Relaxed structures: TiRu2

In TiRu2, every Ru atom was replaced by Rh, Ag or Ir. Each began in the structure of TiRu2, and the atoms and the lattice relaxed within its symmetry.

TiRu2 (Cmmm), relaxed in SG4 (VASP):
{"group": "Cmmm", "cell": {"a": 3.857, "b": 11.791, "c": 3.707}, "sites": [["Ru", "2b", 0, 0.5, 0], ["Ru", "2d", 0, 0, 0.5], ["Ru", "4j", 0, 0.3334, 0.5], ["Ti", "4i", 0, 0.1532, 0]]}

TiIr2 (Cmmm), relaxed in SG4 (VASP):
{"group": "Cmmm", "cell": {"a": 3.842, "b": 11.806, "c": 3.782}, "sites": [["Ir", "2b", 0, 0.5, 0], ["Ir", "2d", 0, 0, 0.5], ["Ir", "4j", 0, 0.3342, 0.5], ["Ti", "4i", 0, 0.1565, 0]]}

TiAg2 (Cmmm), held on the lattice of TiRu2, spin-polarized, relaxed in PBEsol (our DFT code):
{"group": "Cmmm", "cell": {"a": 3.856, "b": 11.795, "c": 3.707}, "sites": [["Ag", "2b", 0, 0.5, 0], ["Ag", "2d", 0, 0, 0.5], ["Ag", "4j", 0, 0.3337, 0.5], ["Ti", "4i", 0, 0.1722, 0]]}
